Relaxed structures: La3Cu2Sn4

Biaxial strain was applied to La3Cu2Sn4 in the (100) plane. Positive strain is tensile. Indices refer to the conventional cell of the ordered crystal (C2/m). On the hexagonal axes of the simpler crystal in which Sn and Cu aren't told apart, (100) is of the type {10-12}. The atoms and the rest of the lattice relaxed, so that the only stress is the imposed one.

La3Cu2Sn4 (C2/m), relaxed in HISS:
{"group": "C2/m", "cell": {"a": 11.857, "b": 4.581, "c": 9.001, "beta": 102.65}, "sites": [["Cu", "4i", 0.1119, 0.5, 0.29], ["La", "2a", 0, 0, 0], ["La", "4i", 0.1585, 0.5, 0.667], ["Sn", "4i", 0.0662, 0, 0.3847], ["Sn", "4i", 0.2099, 0.5, 0.0662]]}

La3Cu2Sn4 (C2/m), -2% biaxial strain in the (100) plane, relaxed in r2SCAN:
{"group": "C2/m", "cell": {"a": 12.12, "b": 4.485, "c": 8.825, "beta": 101.31}, "sites": [["Cu", "4i", 0.0945, 0.5, 0.2748], ["La", "2a", 0, 0, 0], ["La", "4i", 0.1579, 0.5, 0.6646], ["Sn", "4i", 0.0686, 0, 0.3857], ["Sn", "4i", 0.2136, 0.5, 0.0741]]}

La3Cu2Sn4 (C2/m), -2% biaxial strain in the (100) plane, relaxed in PBEsol:
{"group": "C2/m", "cell": {"a": 11.869, "b": 4.468, "c": 8.72, "beta": 102.49}, "sites": [["Cu", "4i", 0.0961, 0.5, 0.2764], ["La", "2a", 0, 0, 0], ["La", "4i", 0.1586, 0.5, 0.6646], ["Sn", "4i", 0.0689, 0, 0.3865], ["Sn", "4i", 0.2136, 0.5, 0.073]]}

La3Cu2Sn4 (C2/m), -2% biaxial strain in the (100) plane, relaxed in HSE06:
{"group": "C2/m", "cell": {"a": 12.018, "b": 4.504, "c": 8.832, "beta": 102.46}, "sites": [["Cu", "4i", 0.1071, 0.5, 0.2855], ["La", "2a", 0, 0, 0], ["La", "4i", 0.1591, 0.5, 0.666], ["Sn", "4i", 0.0659, 0, 0.3847], ["Sn", "4i", 0.2103, 0.5, 0.0678]]}

La3Cu2Sn4 (C2/m), -2% biaxial strain in the (100) plane, relaxed in HISS:
{"group": "C2/m", "cell": {"a": 12.022, "b": 4.489, "c": 8.821, "beta": 102.16}, "sites": [["Cu", "4i", 0.1078, 0.5, 0.2857], ["La", "2a", 0, 0, 0], ["La", "4i", 0.1591, 0.5, 0.6658], ["Sn", "4i", 0.0653, 0, 0.3844], ["Sn", "4i", 0.2105, 0.5, 0.0675]]}

La3Cu2Sn4 (C2/m), -1% biaxial strain in the (100) plane, relaxed in r2SCAN:
{"group": "C2/m", "cell": {"a": 12.026, "b": 4.531, "c": 8.915, "beta": 101.65}, "sites": [["Cu", "4i", 0.0991, 0.5, 0.2795], ["La", "2a", 0, 0, 0], ["La", "4i", 0.158, 0.5, 0.6651], ["Sn", "4i", 0.0681, 0, 0.385], ["Sn", "4i", 0.2126, 0.5, 0.0724]]}

La3Cu2Sn4 (C2/m), -1% biaxial strain in the (100) plane, relaxed in PBEsol:
{"group": "C2/m", "cell": {"a": 11.772, "b": 4.514, "c": 8.809, "beta": 102.91}, "sites": [["Cu", "4i", 0.1025, 0.5, 0.2827], ["La", "2a", 0, 0, 0], ["La", "4i", 0.1586, 0.5, 0.6656], ["Sn", "4i", 0.0682, 0, 0.3856], ["Sn", "4i", 0.2121, 0.5, 0.0706]]}

La3Cu2Sn4 (C2/m), -1% biaxial strain in the (100) plane, relaxed in HSE06:
{"group": "C2/m", "cell": {"a": 11.93, "b": 4.55, "c": 8.923, "beta": 102.72}, "sites": [["Cu", "4i", 0.1098, 0.5, 0.2884], ["La", "2a", 0, 0, 0], ["La", "4i", 0.1588, 0.5, 0.6667], ["Sn", "4i", 0.0663, 0, 0.3848], ["Sn", "4i", 0.2098, 0.5, 0.0669]]}

La3Cu2Sn4 (C2/m), -1% biaxial strain in the (100) plane, relaxed in HISS:
{"group": "C2/m", "cell": {"a": 11.938, "b": 4.535, "c": 8.911, "beta": 102.4}, "sites": [["Cu", "4i", 0.11, 0.5, 0.288], ["La", "2a", 0, 0, 0], ["La", "4i", 0.1589, 0.5, 0.6664], ["Sn", "4i", 0.0657, 0, 0.3845], ["Sn", "4i", 0.2101, 0.5, 0.0667]]}

La3Cu2Sn4 (C2/m), +1% biaxial strain in the (100) plane, relaxed in r2SCAN:
{"group": "C2/m", "cell": {"a": 11.852, "b": 4.622, "c": 9.095, "beta": 102.09}, "sites": [["Cu", "4i", 0.1068, 0.5, 0.2873], ["La", "2a", 0, 0, 0], ["La", "4i", 0.1578, 0.5, 0.6664], ["Sn", "4i", 0.0676, 0, 0.3841], ["Sn", "4i", 0.2109, 0.5, 0.0698]]}

La3Cu2Sn4 (C2/m), +1% biaxial strain in the (100) plane, relaxed in PBEsol:
{"group": "C2/m", "cell": {"a": 11.584, "b": 4.605, "c": 8.987, "beta": 103.64}, "sites": [["Cu", "4i", 0.1128, 0.5, 0.2925], ["La", "2a", 0, 0, 0], ["La", "4i", 0.1575, 0.5, 0.6681], ["Sn", "4i", 0.0686, 0, 0.3856], ["Sn", "4i", 0.2099, 0.5, 0.0675]]}

La3Cu2Sn4 (C2/m), +1% biaxial strain in the (100) plane, relaxed in HSE06:
{"group": "C2/m", "cell": {"a": 11.769, "b": 4.642, "c": 9.103, "beta": 103.23}, "sites": [["Cu", "4i", 0.1143, 0.5, 0.2928], ["La", "2a", 0, 0, 0], ["La", "4i", 0.1581, 0.5, 0.6682], ["Sn", "4i", 0.0672, 0, 0.3853], ["Sn", "4i", 0.2091, 0.5, 0.0655]]}

La3Cu2Sn4 (C2/m), +1% biaxial strain in the (100) plane, relaxed in HISS:
{"group": "C2/m", "cell": {"a": 11.783, "b": 4.626, "c": 9.091, "beta": 102.87}, "sites": [["Cu", "4i", 0.1138, 0.5, 0.2919], ["La", "2a", 0, 0, 0], ["La", "4i", 0.1583, 0.5, 0.6678], ["Sn", "4i", 0.0667, 0, 0.3852], ["Sn", "4i", 0.2095, 0.5, 0.0654]]}

La3Cu2Sn4 (C2/m), +2% biaxial strain in the (100) plane, relaxed in r2SCAN:
{"group": "C2/m", "cell": {"a": 11.77, "b": 4.668, "c": 9.185, "beta": 102.29}, "sites": [["Cu", "4i", 0.1099, 0.5, 0.2903], ["La", "2a", 0, 0, 0], ["La", "4i", 0.1576, 0.5, 0.6673], ["Sn", "4i", 0.0677, 0, 0.384], ["Sn", "4i", 0.2102, 0.5, 0.0687]]}

La3Cu2Sn4 (C2/m), +2% biaxial strain in the (100) plane, relaxed in PBEsol:
{"group": "C2/m", "cell": {"a": 11.49, "b": 4.651, "c": 9.076, "beta": 104.03}, "sites": [["Cu", "4i", 0.1181, 0.5, 0.2974], ["La", "2a", 0, 0, 0], ["La", "4i", 0.1564, 0.5, 0.6697], ["Sn", "4i", 0.0696, 0, 0.3863], ["Sn", "4i", 0.2089, 0.5, 0.0664]]}

La3Cu2Sn4 (C2/m), +2% biaxial strain in the (100) plane, relaxed in HSE06:
{"group": "C2/m", "cell": {"a": 11.693, "b": 4.688, "c": 9.193, "beta": 103.48}, "sites": [["Cu", "4i", 0.1165, 0.5, 0.2949], ["La", "2a", 0, 0, 0], ["La", "4i", 0.1577, 0.5, 0.669], ["Sn", "4i", 0.0677, 0, 0.3857], ["Sn", "4i", 0.2087, 0.5, 0.0649]]}

La3Cu2Sn4 (C2/m), +2% biaxial strain in the (100) plane, relaxed in HISS:
{"group": "C2/m", "cell": {"a": 11.711, "b": 4.672, "c": 9.181, "beta": 103.1}, "sites": [["Cu", "4i", 0.1156, 0.5, 0.2936], ["La", "2a", 0, 0, 0], ["La", "4i", 0.158, 0.5, 0.6686], ["Sn", "4i", 0.0672, 0, 0.3856], ["Sn", "4i", 0.2092, 0.5, 0.0646]]}

La3Cu2Sn4 (C2/m), +2% biaxial strain in the (100) plane, other dimensions held, relaxed in r2SCAN:
{"group": "C2/m", "cell": {"a": 11.949, "b": 4.668, "c": 9.185, "beta": 102.14}, "sites": [["Cu", "4i", 0.1063, 0.5, 0.2871], ["La", "2a", 0, 0, 0], ["La", "4i", 0.1576, 0.5, 0.6665], ["Sn", "4i", 0.0677, 0, 0.3839], ["Sn", "4i", 0.2106, 0.5, 0.0698]]}

La3Cu2Sn4 (C2/m), +2% biaxial strain in the (100) plane, other dimensions held, relaxed in PBEsol:
{"group": "C2/m", "cell": {"a": 11.689, "b": 4.651, "c": 9.076, "beta": 103.54}, "sites": [["Cu", "4i", 0.1115, 0.5, 0.2917], ["La", "2a", 0, 0, 0], ["La", "4i", 0.1574, 0.5, 0.6678], ["Sn", "4i", 0.0686, 0, 0.3853], ["Sn", "4i", 0.2098, 0.5, 0.0678]]}

La3Cu2Sn4 (C2/m), +2% biaxial strain in the (100) plane, other dimensions held, relaxed in HSE06:
{"group": "C2/m", "cell": {"a": 11.859, "b": 4.688, "c": 9.193, "beta": 103.24}, "sites": [["Cu", "4i", 0.1138, 0.5, 0.2926], ["La", "2a", 0, 0, 0], ["La", "4i", 0.1581, 0.5, 0.6682], ["Sn", "4i", 0.0673, 0, 0.3852], ["Sn", "4i", 0.2089, 0.5, 0.0654]]}

La3Cu2Sn4 (C2/m), +2% biaxial strain in the (100) plane, other dimensions held, relaxed in HISS:
{"group": "C2/m", "cell": {"a": 11.87, "b": 4.672, "c": 9.181, "beta": 102.89}, "sites": [["Cu", "4i", 0.1134, 0.5, 0.2917], ["La", "2a", 0, 0, 0], ["La", "4i", 0.1582, 0.5, 0.6678], ["Sn", "4i", 0.0667, 0, 0.3851], ["Sn", "4i", 0.2093, 0.5, 0.0653]]}
